Relaxed structures: In3Al3As5Sb

One point defect at a time was put into In3Al3As5Sb: Al vacancy (site 2 of 3); As vacancy (next to 2 Al and 2 In); Sb-on-In antisite (site 2 of 3). The perfect cell has 36 atoms. Its lattice was held, and the atoms relaxed.

A neutral Al vacancy (site 2 of 3) in In3Al3As5Sb (Cm), 36-atom cell, relaxed in PBE (VASP):
35
Lattice="7.0402 -6.4108 -0.0052 7.0402 6.4108 -0.0052 -5.1282 0 10.9444" pbc="T T T"
As 7.201 -2.137 0.114
As 0.008 0.015 0.194
As 7.048 2.122 0.189
Al 6.408 -4.208 1.323
Al 6.408 -0.065 1.323
Al 6.403 4.274 1.406
As 3.905 -4.28 1.849
As 3.905 0.006 1.849
As 3.933 4.274 1.807
Al 10.287 -0.022 3.035
Al 3.246 2.159 3.04
Al 3.242 -2.137 3.062
As 7.8 -0.016 3.417
As 0.759 2.153 3.422
As 0.776 -2.137 3.476
In 7.068 -2.137 4.869
In 0.041 0.025 4.862
In 7.081 2.112 4.857
As 4.417 -2.137 5.263
As 11.478 0.021 5.254
As 4.438 2.116 5.26
In 3.83 4.274 6.679
In 3.817 -4.253 6.787
In 3.817 -0.02 6.787
As 8.282 -2.137 7.249
As 1.196 0.006 7.273
As 8.236 2.131 7.268
In 0.714 -2.137 8.79
In 7.678 -0.025 8.753
In 0.638 2.162 8.758
Sb 4.965 4.274 9.28
Sb 4.924 -3.873 9.443
Sb 4.924 -0.401 9.443
Al -2.66 0.118 10.741
Al 4.381 2.019 10.736

A neutral As vacancy (next to 2 Al and 2 In) in In3Al3As5Sb (Cm), 36-atom cell, spin-polarized, relaxed in PBE (VASP):
35
Lattice="7.0402 -6.4108 -0.0052 7.0402 6.4108 -0.0052 -5.1282 0 10.9444" pbc="T T T"
As 0.003 0 0.228
As 7.033 -2.09 0.265
As 7.033 2.09 0.265
Al 6.431 -4.26 1.425
Al 6.431 4.26 1.425
Al 6.291 0 1.497
As 3.899 -4.241 1.866
As 3.814 0 1.923
As 3.899 4.241 1.866
Al 10.765 0 3.054
Al 3.169 -2.136 3.155
Al 3.169 2.136 3.155
As 7.744 -4.147 3.53
As 7.744 4.147 3.53
In 7.106 -1.655 4.617
In 7.106 1.655 4.617
In 0.074 0 4.896
As 4.477 -2.105 5.242
As 4.477 2.105 5.242
As 11.493 0 5.353
In 3.771 -4.2 6.716
In 3.746 0 6.688
In 3.771 4.2 6.716
As 8.207 -2.107 7.132
As 8.207 2.107 7.132
As 1.183 0 7.315
In 0.694 -2.194 8.743
In 7.829 0 8.709
In 0.694 2.194 8.743
Sb 5.026 0 9.242
Sb 4.959 -4.25 9.306
Sb 4.959 4.25 9.306
Al 4.367 -2.084 10.743
Al 4.367 2.084 10.743
Al -2.668 0 10.754

A neutral Sb-on-In antisite (site 2 of 3) in In3Al3As5Sb (Cm), 36-atom cell, relaxed in PBE (VASP):
36
Lattice="7.0402 -6.4108 -0.0052 7.0402 6.4108 -0.0052 -5.1282 0 10.9444" pbc="T T T"
As 7.044 -2.149 0.219
As 0.02 0 0.206
As 7.044 2.149 0.219
Al 6.376 -4.284 1.385
Al 6.393 0 1.387
Al 6.376 4.284 1.385
As 3.905 0 1.848
As 3.899 -4.271 1.893
As 3.899 4.271 1.893
Al 3.219 -2.13 3.034
Al 3.219 2.13 3.034
Al 10.275 0 3.087
As 0.755 -2.137 3.438
As 0.755 2.137 3.438
As 7.794 0 3.45
In 7.064 -2.144 4.851
In 0.056 0 4.851
In 7.064 2.144 4.851
As 4.413 -2.219 5.178
As 4.413 2.219 5.178
As 11.497 0 5.252
In 3.774 -4.302 6.712
Sb 3.894 0 6.721
In 3.774 4.302 6.712
As 8.235 -2.123 7.244
As 8.235 2.123 7.244
As 1.248 0 7.259
In 0.745 -2.158 8.76
In 7.735 0 8.764
In 0.745 2.158 8.76
Sb 5.003 -4.271 9.267
Sb 5.003 4.271 9.267
Sb 5.005 0 9.483
Al -2.646 0 10.732
Al 4.379 -2.182 10.801
Al 4.379 2.182 10.801
